Relaxed structures from a DFT study of interstitial N in AlSb (F-43m)

They can include metastable forms and reference structures, such as a clean host or a free molecule. Learned potentials proposed many of the starting structures, and made any amorphous part.

A periodic cell (Al27NSb27, atomic moments summing to 0.5 μB), relaxed in r2SCAN+rVV10:
55
Lattice="9.2372 0 -9.2372 0 9.2372 -9.2372 9.2372 9.2372 0" pbc="T T T"
Al 15.418 15.39 -18.374
Sb 13.701 13.687 -17.05
Sb 17.145 17.108 -17.039
Sb 10.444 10.513 -16.183
Al 12.319 15.326 -15.461
Al 9.254 6.231 -15.405
Al 6.26 9.25 -15.444
Al 15.334 12.322 -15.434
Al 12.392 9.101 -15.11
Sb 13.909 16.892 -13.993
Sb 16.893 13.898 -13.946
Sb 13.91 10.796 -13.759
Sb 10.802 13.889 -13.797
Sb 10.786 7.584 -13.67
Sb 7.649 10.775 -13.735
Al 18.425 12.383 -12.377
Al 12.313 12.312 -12.263
Al 6.143 12.353 -12.255
Al 15.388 15.404 -12.347
Al 12.363 6.089 -12.183
Al 9.244 9.227 -12.239
Al 15.439 9.218 -12.25
Sb 4.616 10.736 -10.861
Sb 10.838 16.903 -10.885
Sb 10.718 4.605 -10.754
Sb 7.652 7.697 -10.754
Sb 16.939 10.842 -10.786
Sb 13.862 13.883 -10.764
Sb 13.895 7.693 -10.705
Sb 10.785 10.779 -10.721
Sb 7.702 13.879 -10.728
Al 6.143 3.086 -9.225
Al 9.225 6.183 -9.23
Al 12.336 9.237 -9.194
Al 6.121 9.268 -9.236
Al 9.239 12.329 -9.201
Al 12.297 15.406 -9.237
N 1.76 10.67 -8.923
Sb 7.641 4.677 -7.703
Sb 10.767 7.702 -7.681
Sb 4.545 7.76 -7.693
Sb 7.68 10.779 -7.692
Sb 13.87 10.792 -7.662
Sb 10.784 13.875 -7.672
Al 6.096 6.214 -6.161
Al 3.08 3.093 -6.128
Al 9.231 9.253 -6.148
Al 9.037 3.26 -5.96
Sb 4.626 4.635 -4.593
Sb 7.685 7.704 -4.62
Sb 10.768 10.792 -4.608
Al 12.379 9.182 -3.203
Al 9.208 6.166 -3.07
Al 0.412 0.334 -0.275
Al 2.849 2.792 -0.163

A periodic cell (Al27NSb27, charge -1), relaxed in r2SCAN+rVV10:
55
Lattice="9.2372 0 -9.2372 0 9.2372 -9.2372 9.2372 9.2372 0" pbc="T T T"
Al 9.238 9.237 -18.418
Al 12.208 12.185 -18.397
Sb 16.943 16.796 -17.014
Sb 13.807 13.784 -16.949
Sb 10.559 10.838 -16.733
Al 15.35 18.218 -15.455
Al 12.267 9.259 -15.407
Al 12.293 15.334 -15.401
Sb 10.863 7.583 -13.878
Sb 16.931 13.81 -13.858
Sb 13.854 10.749 -13.849
Sb 10.795 13.866 -13.815
Sb 13.78 16.841 -13.837
Sb 7.351 10.103 -13.452
Al 9.405 9.06 -12.259
Al 3.177 9.307 -12.259
Al 12.334 12.308 -12.306
Al 9.301 15.433 -12.263
Al 15.398 15.359 -12.315
Sb 4.668 11.028 -10.868
Sb 7.689 7.677 -10.77
Sb 13.873 7.668 -10.774
Sb 10.825 10.733 -10.76
Sb 16.939 10.762 -10.756
Sb 7.744 13.832 -10.803
Sb 10.773 4.581 -10.732
Sb 13.868 13.833 -10.743
Sb 10.826 17.011 -10.749
Al 6.103 9.343 -9.372
Al 9.232 6.171 -9.258
Al 9.248 12.279 -9.254
Al 6.129 15.276 -9.281
Al 6.199 3.083 -9.195
Al 3.09 6.171 -9.233
Al 12.376 9.218 -9.193
Sb 4.603 7.81 -7.768
Sb 7.69 4.715 -7.725
Sb 10.787 7.684 -7.696
Sb 7.694 10.746 -7.724
Sb 10.808 13.811 -7.718
Sb 13.934 10.739 -7.641
Al 3.109 3.051 -6.15
Al 6.11 6.241 -6.224
Al 9.246 9.232 -6.156
Al 6.151 12.28 -6.176
Al 9.251 15.328 -6.168
Al 8.995 3.247 -5.95
N 7.642 2.837 -4.87
Sb 4.617 4.661 -4.673
Sb 7.717 7.674 -4.618
Sb 10.802 10.758 -4.607
Al 6.508 3.255 -3.497
Al 0.014 3.057 -3.069
Al 6.181 9.214 -3.078
Al 3.108 6.079 -3.041

A periodic cell (Al27NSb27, charge +1), relaxed in HSE06:
55
Lattice="9.2372 0 -9.2372 0 9.2372 -9.2372 9.2372 9.2372 0" pbc="T T T"
Sb 13.918 13.832 -16.963
Sb 16.985 16.941 -16.928
Sb 10.696 10.949 -16.805
Al 12.285 9.353 -15.381
Al 12.293 15.304 -15.45
Sb 10.804 7.709 -13.865
N 7.724 12.038 -13.877
Sb 13.883 10.816 -13.832
Sb 16.972 13.845 -13.847
Sb 10.809 13.921 -13.776
Sb 13.787 16.785 -13.844
Sb 7.459 10.06 -13.574
Al 6.189 6.112 -12.299
Al 12.353 6.201 -12.293
Al 3.172 9.284 -12.348
Al 15.435 9.281 -12.307
Al 12.355 12.353 -12.299
Al 9.344 15.551 -12.256
Al 9.401 9.052 -12.054
Sb 4.947 10.828 -11.059
Sb 10.855 4.592 -10.793
Sb 13.894 7.746 -10.77
Sb 16.959 10.817 -10.755
Sb 7.736 7.548 -10.663
Sb 10.824 10.829 -10.732
Sb 13.862 13.881 -10.73
Sb 7.82 13.985 -10.728
Sb 10.855 17.1 -10.707
Al 6.24 9.284 -9.284
Al 3.175 12.292 -9.283
Al 9.273 0.116 -9.159
Al 6.195 3.117 -9.221
Al 9.342 6.069 -9.17
Al 3.113 6.239 -9.221
Al 15.414 6.193 -9.238
Al 12.35 9.248 -9.215
Al 9.274 12.362 -9.208
Sb 7.67 4.693 -7.68
Sb 10.815 7.705 -7.687
Sb 4.599 7.864 -7.728
Sb 7.755 10.797 -7.697
Sb 13.867 10.828 -7.69
Sb 10.823 13.913 -7.696
Al 15.182 9.041 -6.274
Al 6.15 6.323 -6.213
Al 6.2 12.311 -6.153
Al 3.1 3.127 -6.147
Al 0.017 6.151 -6.136
Al 9.279 9.254 -6.149
Al 8.975 3.319 -5.849
Sb 4.612 4.762 -4.699
Sb 7.736 7.745 -4.603
Sb 10.826 10.801 -4.628
Al 6.549 3.497 -3.436
Al 0.041 3.075 -3.075

A periodic cell (Al27NSb27, net moment 1 μB), relaxed in HSE06:
55
Lattice="9.2372 0 -9.2372 0 9.2372 -9.2372 9.2372 9.2372 0" pbc="T T T"
Al 9.284 9.34 -18.395
Sb 13.878 13.837 -16.956
Sb 16.986 16.901 -16.978
Sb 10.65 10.954 -16.762
Al 12.283 9.343 -15.395
Al 12.305 15.338 -15.423
Sb 10.863 7.664 -13.867
N 7.733 12.014 -13.888
Sb 13.876 10.818 -13.838
Sb 16.969 13.846 -13.848
Sb 10.802 13.933 -13.787
Sb 13.804 16.829 -13.847
Sb 7.44 10.032 -13.546
Al 6.192 6.134 -12.304
Al 3.21 9.319 -12.311
Al 15.435 9.286 -12.306
Al 12.341 12.356 -12.302
Al 9.343 15.547 -12.25
Al 9.421 9.03 -12.13
Sb 4.858 10.947 -10.972
Sb 10.843 4.599 -10.754
Sb 13.893 7.74 -10.769
Sb 10.813 10.809 -10.751
Sb 7.806 13.968 -10.752
Sb 7.737 7.601 -10.686
Sb 16.967 10.819 -10.749
Sb 13.871 13.881 -10.739
Sb 10.868 17.104 -10.722
Al 6.201 9.321 -9.322
Al 6.201 3.121 -9.208
Al 9.31 6.107 -9.186
Al 3.116 6.235 -9.226
Al 12.353 9.257 -9.215
Al 3.126 12.249 -9.239
Al 9.271 12.359 -9.224
Sb 7.683 4.705 -7.673
Sb 10.81 7.716 -7.685
Sb 4.61 7.869 -7.741
Sb 7.738 10.802 -7.71
Sb 13.891 10.809 -7.676
Sb 10.829 13.9 -7.701
Al 15.257 9.021 -6.282
Al 6.144 6.319 -6.216
Al 9.279 9.277 -6.152
Al 6.189 12.324 -6.163
Al 3.117 3.122 -6.144
Al 0.027 6.153 -6.143
Al 8.976 3.299 -5.849
Sb 4.641 4.742 -4.685
Sb 7.739 7.752 -4.606
Sb 10.837 10.803 -4.612
Al 6.547 3.421 -3.43
Al 0.05 3.088 -3.067
Al 3.135 6.16 -3.044
Al 6.167 6.157 -0.015

A periodic cell (Al27NSb27, charge -1), relaxed in HSE06:
55
Lattice="9.2372 0 -9.2372 0 9.2372 -9.2372 9.2372 9.2372 0" pbc="T T T"
Al 15.323 15.289 -18.335
Sb 17.012 16.981 -17.162
Sb 13.646 13.647 -16.993
Sb 10.388 10.467 -16.282
Al 18.414 15.483 -15.463
Al 15.514 18.418 -15.499
Al 15.332 12.319 -15.397
Al 12.313 15.339 -15.411
Al 12.358 9.191 -15.145
Sb 13.911 16.915 -13.962
Sb 16.906 13.892 -13.921
Sb 10.755 7.613 -13.757
Sb 7.693 10.757 -13.838
Sb 13.925 10.78 -13.727
Sb 10.796 13.936 -13.731
Al 12.372 18.428 -12.405
Al 12.322 6.132 -12.253
Al 9.24 9.23 -12.275
Al 6.184 12.305 -12.33
Al 18.422 12.369 -12.346
Al 15.393 15.405 -12.335
Al 15.44 9.211 -12.2
Al 12.331 12.325 -12.247
Al 9.2 15.425 -12.237
Sb 4.645 10.76 -10.878
Sb 10.734 4.637 -10.783
Sb 7.667 7.705 -10.752
Sb 10.835 16.93 -10.827
Sb 13.875 7.651 -10.705
Sb 10.778 10.775 -10.732
Sb 16.957 10.822 -10.739
Sb 7.654 13.856 -10.737
Sb 13.882 13.889 -10.731
Al 6.174 3.091 -9.195
Al 3.073 6.184 -9.211
Al 9.233 6.18 -9.228
Al 12.337 9.23 -9.205
Al 6.124 9.275 -9.239
Al 9.228 12.332 -9.215
N 1.815 10.72 -9.014
Sb 7.678 4.68 -7.662
Sb 10.774 7.703 -7.669
Sb 4.562 7.78 -7.665
Sb 7.677 10.788 -7.68
Sb 13.878 10.777 -7.666
Sb 10.767 13.881 -7.676
Al 3.08 3.092 -6.15
Al 6.113 6.22 -6.144
Al 9.232 9.256 -6.137
Al 9.175 3.252 -5.982
Sb 4.623 4.631 -4.601
Sb 7.693 7.715 -4.587
Sb 10.774 10.8 -4.603
Al 0.436 0.354 -0.186
Al 2.887 2.843 -0.176

A periodic cell (Al27NSb27, charge -3), relaxed in HSE06:
55
Lattice="9.2372 0 -9.2372 0 9.2372 -9.2372 9.2372 9.2372 0" pbc="T T T"
Sb 13.847 13.879 -17.093
Sb 10.771 10.802 -16.913
Sb 16.919 16.948 -16.914
Al 12.742 15.006 -14.951
Al 14.957 12.793 -14.948
Sb 10.749 7.736 -13.811
Sb 13.848 10.651 -13.844
Sb 7.725 10.762 -13.8
Sb 10.601 13.879 -13.839
N 13.856 13.901 -13.847
Sb 17.103 13.877 -13.845
Sb 13.844 17.151 -13.84
Al 12.755 12.8 -12.745
Al 14.962 15.007 -12.73
Al 12.306 6.164 -12.303
Al 6.155 12.316 -12.29
Al 9.218 9.218 -12.121
Sb 7.523 7.543 -10.924
Sb 10.879 10.888 -10.88
Sb 16.918 10.801 -10.768
Sb 10.769 16.948 -10.767
Sb 10.741 4.667 -10.737
Sb 13.814 7.736 -10.745
Sb 4.645 10.761 -10.722
Sb 7.721 13.83 -10.727
Sb 13.844 13.877 -10.59
Al 9.225 0.015 -9.222
Al 6.152 3.08 -9.167
Al 3.05 6.178 -9.162
Al 9.22 6.35 -9.224
Al 6.323 9.218 -9.228
Al 12.12 9.219 -9.222
Al 9.222 12.128 -9.226
Sb 7.708 4.665 -7.705
Sb 4.633 7.733 -7.7
Sb 13.8 10.756 -7.726
Sb 10.727 13.826 -7.724
Sb 7.568 10.888 -7.567
Sb 10.913 7.551 -7.531
Al 9.223 9.217 -6.322
Al 6.161 0.09 -6.158
Al 0.056 6.182 -6.162
Al 12.289 12.312 -6.158
Al 9.174 3.084 -6.147
Al 6.141 6.162 -6.141
Al 3.062 9.21 -6.149
Sb 4.602 4.609 -4.606
Sb 7.7 7.731 -4.632
Sb 10.722 10.756 -4.647
Al 0.046 3.081 -3.057
Al 6.152 9.208 -3.058
Al 3.05 0.089 -3.05
Al 9.165 6.18 -3.048
Al 3.06 3.084 -0.037
Al 6.164 6.183 -0.048

A periodic cell (Al27NSb27, charge -2, net moment 1 μB), relaxed in HSE06:
55
Lattice="9.2372 0 -9.2372 0 9.2372 -9.2372 9.2372 9.2372 0" pbc="T T T"
Sb 13.856 13.857 -17.093
Sb 10.764 10.801 -16.922
Sb 16.915 16.956 -16.914
Al 9.274 6.2 -15.389
Al 14.947 12.811 -14.927
Al 12.738 14.994 -14.947
Sb 10.753 7.737 -13.812
Sb 13.845 10.62 -13.841
Sb 7.706 10.774 -13.814
Sb 10.594 13.855 -13.828
N 13.858 13.901 -13.83
Sb 17.111 13.862 -13.848
Sb 13.847 17.133 -13.839
Al 12.763 12.812 -12.743
Al 14.982 15.012 -12.703
Al 12.302 6.167 -12.298
Al 9.171 9.198 -12.174
Sb 7.52 7.51 -10.929
Sb 10.785 10.813 -10.793
Sb 16.923 10.805 -10.763
Sb 7.687 13.878 -10.761
Sb 10.771 16.957 -10.771
Sb 10.749 4.662 -10.74
Sb 13.814 7.738 -10.746
Sb 4.635 10.772 -10.741
Sb 13.836 13.861 -10.575
Al 15.388 6.199 -9.268
Al 6.279 9.2 -9.275
Al 9.223 0.014 -9.225
Al 6.161 3.077 -9.163
Al 3.058 6.2 -9.175
Al 9.224 6.33 -9.225
Al 12.165 9.201 -9.175
Al 9.22 12.303 -9.225
Sb 7.707 4.663 -7.7
Sb 4.636 7.738 -7.698
Sb 7.652 10.817 -7.654
Sb 13.81 10.769 -7.708
Sb 10.757 13.876 -7.691
Sb 10.921 7.516 -7.523
Al 9.269 9.201 -6.279
Al 6.155 0.078 -6.157
Al 9.175 3.078 -6.156
Al 3.046 9.21 -6.166
Al 3.064 3.084 -6.147
Al 6.148 6.167 -6.147
Sb 4.603 4.631 -4.607
Sb 7.699 7.735 -4.633
Sb 10.742 10.769 -4.637
Al 3.056 0.077 -3.058
Al 0.05 3.076 -3.05
Al 6.144 3.086 -3.066
Al 9.181 6.199 -3.06
Al 6.169 9.209 -3.041
Al 3.056 3.077 -0.036

A periodic cell (Al27NSb27, charge +1), relaxed in DD-RSH-CAM:
55
Lattice="9.2372 0 -9.2372 0 9.2372 -9.2372 9.2372 9.2372 0" pbc="T T T"
Sb 13.916 13.829 -16.965
Sb 16.986 16.94 -16.93
Sb 10.694 10.957 -16.803
Al 12.292 15.301 -15.451
Al 12.281 9.356 -15.382
Sb 10.805 7.708 -13.866
N 7.723 12.037 -13.876
Sb 13.883 10.815 -13.833
Sb 16.972 13.845 -13.847
Sb 10.807 13.919 -13.775
Sb 13.784 16.784 -13.845
Sb 7.46 10.063 -13.575
Al 6.189 6.115 -12.3
Al 12.353 6.2 -12.292
Al 3.175 9.287 -12.346
Al 15.435 9.281 -12.307
Al 12.355 12.352 -12.299
Al 9.345 15.552 -12.254
Al 9.399 9.054 -12.057
Sb 4.951 10.836 -11.063
Sb 10.858 4.589 -10.791
Sb 13.894 7.746 -10.77
Sb 16.96 10.817 -10.755
Sb 7.737 7.547 -10.661
Sb 10.824 10.829 -10.733
Sb 13.862 13.882 -10.73
Sb 7.82 13.984 -10.727
Sb 10.856 17.103 -10.706
Al 6.237 9.287 -9.287
Al 3.177 12.285 -9.285
Al 9.274 0.119 -9.156
Al 6.195 3.116 -9.221
Al 9.343 6.066 -9.168
Al 3.113 6.24 -9.221
Al 15.414 6.192 -9.239
Al 12.35 9.249 -9.215
Al 9.274 12.361 -9.207
Sb 7.669 4.69 -7.678
Sb 10.815 7.706 -7.687
Sb 4.598 7.867 -7.728
Sb 7.754 10.796 -7.698
Sb 13.868 10.828 -7.689
Sb 10.823 13.913 -7.697
Al 15.185 9.042 -6.272
Al 6.148 6.324 -6.214
Al 6.2 12.312 -6.154
Al 3.1 3.126 -6.147
Al 0.017 6.152 -6.136
Al 9.279 9.254 -6.149
Al 8.972 3.314 -5.845
Sb 4.613 4.76 -4.7
Sb 7.736 7.744 -4.602
Sb 10.826 10.8 -4.627
Al 6.55 3.496 -3.438
Al 0.041 3.075 -3.074

A periodic cell (Al27NSb27, net moment 1 μB), relaxed in DD-RSH-CAM:
55
Lattice="9.2372 0 -9.2372 0 9.2372 -9.2372 9.2372 9.2372 0" pbc="T T T"
Al 9.286 9.342 -18.393
Sb 13.877 13.834 -16.958
Sb 16.987 16.9 -16.98
Sb 10.646 10.959 -16.759
Al 12.281 9.345 -15.396
Al 12.304 15.336 -15.424
Sb 10.865 7.663 -13.868
N 7.731 12.014 -13.886
Sb 13.876 10.818 -13.839
Sb 16.969 13.846 -13.848
Sb 10.8 13.93 -13.787
Sb 13.803 16.828 -13.848
Sb 7.438 10.036 -13.543
Al 6.192 6.135 -12.304
Al 3.213 9.321 -12.31
Al 15.435 9.286 -12.306
Al 12.342 12.355 -12.302
Al 9.344 15.548 -12.248
Al 9.421 9.032 -12.133
Sb 4.864 10.952 -10.977
Sb 10.844 4.597 -10.752
Sb 13.893 7.741 -10.769
Sb 10.813 10.809 -10.751
Sb 7.807 13.967 -10.752
Sb 7.737 7.601 -10.685
Sb 16.968 10.819 -10.749
Sb 13.871 13.881 -10.739
Sb 10.869 17.107 -10.721
Al 6.2 9.323 -9.325
Al 6.201 3.12 -9.208
Al 9.311 6.105 -9.184
Al 3.116 6.235 -9.226
Al 12.353 9.259 -9.215
Al 3.127 12.243 -9.24
Al 9.271 12.358 -9.223
Sb 7.682 4.703 -7.671
Sb 10.81 7.717 -7.685
Sb 4.609 7.872 -7.743
Sb 7.737 10.801 -7.71
Sb 13.892 10.809 -7.675
Sb 10.829 13.9 -7.701
Al 15.26 9.023 -6.281
Al 6.143 6.32 -6.217
Al 9.278 9.276 -6.151
Al 6.188 12.324 -6.163
Al 3.116 3.121 -6.144
Al 0.026 6.153 -6.143
Al 8.972 3.295 -5.846
Sb 4.641 4.741 -4.686
Sb 7.739 7.751 -4.606
Sb 10.837 10.802 -4.611
Al 6.548 3.421 -3.431
Al 0.05 3.088 -3.066
Al 3.136 6.158 -3.043
Al 6.166 6.155 -0.015

A periodic cell (Al27NSb27, charge -1), relaxed in DD-RSH-CAM:
55
Lattice="9.2372 0 -9.2372 0 9.2372 -9.2372 9.2372 9.2372 0" pbc="T T T"
Al 15.321 15.287 -18.329
Sb 17.016 16.986 -17.173
Sb 13.64 13.642 -16.994
Sb 10.392 10.471 -16.285
Al 18.412 15.487 -15.466
Al 15.519 18.416 -15.502
Al 15.332 12.32 -15.398
Al 12.314 15.338 -15.412
Al 12.358 9.193 -15.143
Sb 13.913 16.915 -13.966
Sb 16.906 13.895 -13.924
Sb 10.755 7.611 -13.757
Sb 7.693 10.757 -13.839
Sb 13.928 10.781 -13.726
Sb 10.797 13.938 -13.729
Al 12.372 18.426 -12.408
Al 12.323 6.13 -12.251
Al 9.24 9.229 -12.276
Al 6.183 12.304 -12.329
Al 18.42 12.37 -12.347
Al 15.393 15.404 -12.336
Al 15.441 9.21 -12.199
Al 12.332 12.324 -12.247
Al 9.198 15.425 -12.235
Sb 4.642 10.758 -10.876
Sb 10.734 4.635 -10.78
Sb 7.667 7.706 -10.752
Sb 10.837 16.93 -10.827
Sb 13.877 7.65 -10.703
Sb 10.778 10.775 -10.732
Sb 16.957 10.822 -10.738
Sb 7.652 13.857 -10.734
Sb 13.882 13.889 -10.731
Al 6.173 3.091 -9.194
Al 3.074 6.183 -9.21
Al 9.233 6.181 -9.227
Al 12.337 9.23 -9.206
Al 6.124 9.275 -9.238
Al 9.228 12.332 -9.215
N 1.814 10.716 -9.014
Sb 7.678 4.681 -7.662
Sb 10.775 7.703 -7.668
Sb 4.561 7.782 -7.665
Sb 7.677 10.789 -7.679
Sb 13.879 10.776 -7.664
Sb 10.765 13.882 -7.674
Al 3.08 3.092 -6.15
Al 6.112 6.221 -6.146
Al 9.232 9.257 -6.137
Al 9.176 3.255 -5.982
Sb 4.623 4.631 -4.601
Sb 7.693 7.715 -4.588
Sb 10.774 10.801 -4.602
Al 0.437 0.354 -0.187
Al 2.882 2.839 -0.173

A periodic cell (Al27NSb27, charge -3), relaxed in DD-RSH-CAM:
55
Lattice="9.2372 0 -9.2372 0 9.2372 -9.2372 9.2372 9.2372 0" pbc="T T T"
Sb 13.847 13.879 -17.095
Sb 10.771 10.802 -16.913
Sb 16.919 16.948 -16.914
Al 14.954 12.796 -14.945
Al 12.746 15.003 -14.947
Sb 10.749 7.738 -13.809
Sb 13.848 10.65 -13.844
Sb 7.727 10.761 -13.797
Sb 10.599 13.879 -13.84
N 13.856 13.901 -13.846
Sb 17.104 13.878 -13.844
Sb 13.844 17.153 -13.84
Al 12.758 12.803 -12.748
Al 14.959 15.004 -12.734
Al 12.306 6.164 -12.303
Al 6.155 12.315 -12.29
Al 9.218 9.217 -12.117
Sb 7.516 7.536 -10.931
Sb 10.884 10.894 -10.886
Sb 16.918 10.801 -10.768
Sb 10.77 16.948 -10.767
Sb 10.74 4.669 -10.735
Sb 13.813 7.737 -10.744
Sb 4.648 10.759 -10.719
Sb 7.722 13.828 -10.726
Sb 13.845 13.877 -10.588
Al 9.226 0.015 -9.222
Al 6.153 3.079 -9.166
Al 3.049 6.179 -9.161
Al 9.22 6.356 -9.224
Al 6.327 9.216 -9.228
Al 12.116 9.218 -9.222
Al 9.222 12.124 -9.226
Sb 7.709 4.667 -7.706
Sb 4.635 7.735 -7.701
Sb 13.798 10.755 -7.728
Sb 10.725 13.825 -7.726
Sb 7.562 10.893 -7.562
Sb 10.92 7.545 -7.524
Al 9.223 9.216 -6.326
Al 6.162 0.092 -6.159
Al 0.057 6.183 -6.163
Al 12.289 12.311 -6.159
Al 9.173 3.083 -6.149
Al 6.141 6.162 -6.141
Al 3.061 9.209 -6.149
Sb 4.602 4.608 -4.606
Sb 7.701 7.733 -4.633
Sb 10.72 10.754 -4.649
Al 0.047 3.08 -3.056
Al 6.153 9.208 -3.057
Al 3.049 0.091 -3.049
Al 9.164 6.181 -3.047
Al 3.059 3.082 -0.039
Al 6.164 6.184 -0.049

A periodic cell (Al27NSb27, charge -2, net moment 1 μB), relaxed in DD-RSH-CAM:
55
Lattice="9.2372 0 -9.2372 0 9.2372 -9.2372 9.2372 9.2372 0" pbc="T T T"
Sb 13.857 13.855 -17.095
Sb 10.764 10.801 -16.922
Sb 16.915 16.956 -16.914
Al 9.276 6.201 -15.39
Al 14.943 12.812 -14.923
Al 12.742 14.988 -14.943
Sb 10.752 7.739 -13.81
Sb 13.845 10.618 -13.841
Sb 7.708 10.772 -13.812
Sb 10.593 13.854 -13.827
N 13.858 13.899 -13.83
Sb 17.113 13.861 -13.848
Sb 13.847 17.134 -13.839
Al 12.767 12.814 -12.747
Al 14.978 15.006 -12.707
Al 12.303 6.167 -12.298
Al 9.174 9.2 -12.167
Sb 7.513 7.504 -10.936
Sb 10.798 10.824 -10.805
Sb 16.924 10.805 -10.763
Sb 7.689 13.876 -10.759
Sb 10.772 16.957 -10.771
Sb 10.749 4.664 -10.739
Sb 13.812 7.74 -10.745
Sb 4.638 10.771 -10.74
Sb 13.836 13.86 -10.573
Al 15.388 6.2 -9.269
Al 6.287 9.202 -9.273
Al 9.223 0.013 -9.225
Al 6.162 3.075 -9.161
Al 3.058 6.201 -9.174
Al 9.223 6.337 -9.225
Al 12.157 9.204 -9.179
Al 9.22 12.291 -9.225
Sb 7.708 4.665 -7.7
Sb 4.638 7.74 -7.699
Sb 13.808 10.768 -7.71
Sb 10.754 13.874 -7.694
Sb 7.64 10.829 -7.642
Sb 10.927 7.511 -7.516
Al 9.266 9.204 -6.286
Al 6.156 0.08 -6.158
Al 9.173 3.077 -6.157
Al 3.045 9.21 -6.166
Al 3.063 3.085 -6.149
Al 6.147 6.167 -6.146
Sb 4.603 4.63 -4.607
Sb 7.7 7.737 -4.635
Sb 10.74 10.767 -4.639
Al 3.055 0.079 -3.056
Al 6.145 3.086 -3.066
Al 9.179 6.199 -3.059
Al 0.052 3.074 -3.049
Al 6.169 9.209 -3.04
Al 3.055 3.075 -0.038

A periodic cell (Al27NSb27, atomic moments summing to 0.5 μB), relaxed in r2SCAN+rVV10:
55
Lattice="9.2372 0 -9.2372 0 9.2372 -9.2372 9.2372 9.2372 0" pbc="T T T"
Al 15.398 15.44 -18.4
N 10.824 10.813 -18.171
Sb 13.67 13.721 -17.123
Sb 17.129 17.175 -17.09
Sb 10.455 10.514 -16.187
Al 9.235 6.283 -15.478
Al 15.311 12.367 -15.508
Sb 16.88 13.938 -14.023
Sb 13.889 16.925 -14.032
Sb 7.616 10.805 -13.758
Sb 13.906 10.835 -13.823
Sb 10.794 13.945 -13.819
Sb 10.763 7.644 -13.746
Al 18.409 12.419 -12.459
Al 15.385 15.434 -12.403
Al 12.342 6.146 -12.262
Al 9.227 9.262 -12.28
Al 12.307 12.343 -12.312
Sb 4.591 10.765 -10.867
Sb 16.908 10.875 -10.881
Sb 10.835 16.961 -10.905
Sb 10.71 4.643 -10.844
Sb 7.653 7.709 -10.797
Sb 13.879 7.721 -10.758
Sb 10.772 10.814 -10.766
Sb 7.677 13.924 -10.755
Sb 13.863 13.914 -10.817
Al 9.225 6.187 -9.277
Al 6.128 9.283 -9.28
Al 15.382 12.347 -9.28
Al 12.298 15.436 -9.285
Al 12.323 9.266 -9.247
Al 9.226 12.367 -9.247
Sb 7.673 4.657 -7.738
Sb 4.586 7.746 -7.735
Sb 10.762 7.722 -7.738
Sb 7.67 10.813 -7.74
Sb 13.866 10.817 -7.72
Sb 10.775 13.915 -7.721
Al 12.312 6.118 -6.271
Al 6.242 0.046 -6.243
Al 3.077 3.122 -6.193
Al 6.132 6.198 -6.196
Al 9.225 9.276 -6.207
Al 9.052 3.26 -5.953
Al 3.191 9.109 -5.943
Sb 7.687 7.731 -4.665
Sb 10.763 10.821 -4.671
Sb 4.612 4.658 -4.637
Al 12.372 9.224 -3.244
Al 9.201 6.214 -3.083
Al 6.175 9.24 -3.08
Al 6.114 3.148 -3.034
Al 0.356 0.389 -0.326
Al 2.782 2.822 -0.217
